Computed properties of Ag2Tl2AsBr (Pmn21)

The starting structure is that of AgTlTe (Pnma), with Te replaced by equal parts of As and Br in one ordered arrangement.

How was it computed?
Our DFT code relaxed the cell in PBEsol, with our DFT code's soft PAW datasets, plane waves to 420 eV, Gaussian smearing of 0.02 eV. A copy was also relaxed with the machine-learned potential PET-OMAD-S.

Computing times, on virtual CPUs of a shared Intel Xeon (Granite Rapids) server
Method | k-points | One run
PBEsol (our DFT code) | 6×3×4 | 3.4 min on 1 CPU
r2SCAN (VASP) | 6×3×4 | not given
PET-OMAD-S | n/a | under 1 s on 1 CPU
One run is the wall time to compute the 12-atom cell from scratch, at fixed geometry with those k-points, plus any analysis of its bands, orbitals and charges, which differs between methods.

The formation energy's elemental references include the Br2 molecule.

Where are the atoms?
{"space_group": "Pmn21 (No. 31)", "abc_angstrom": [4.501, 9.02, 7.41], "angles": [90, 90, 90], "sites": [["As", "2a", 0, 0.9325, 0.5843], ["Br", "2a", 0, 0.469, 0.8946], ["Ag", "2a", 0, 0.6437, 0.5848], ["Ag", "2a", 0, 0.0345, 0.9133], ["Tl", "2a", 0, 0.791, 0.1976], ["Tl", "2a", 0, 0.2248, 0.3254]]}

What is known of its stability?
At 0 K, PBEsol finds no imaginary vibration at the zone centre.

What does the calculation predict?
Formation energy (eV/atom): PBEsol gives −0.153, PET-OMAD-S gives −0.154
Volume per atom (Å³): PBEsol gives 25.07, PET-OMAD-S gives 25.17
Bulk modulus (GPa): PBEsol gives 39, PET-OMAD-S gives 38
Highest TO phonon at Γ (cm⁻¹): PBEsol gives 184, PET-OMAD-S gives 181

It has no band gap in PBEsol.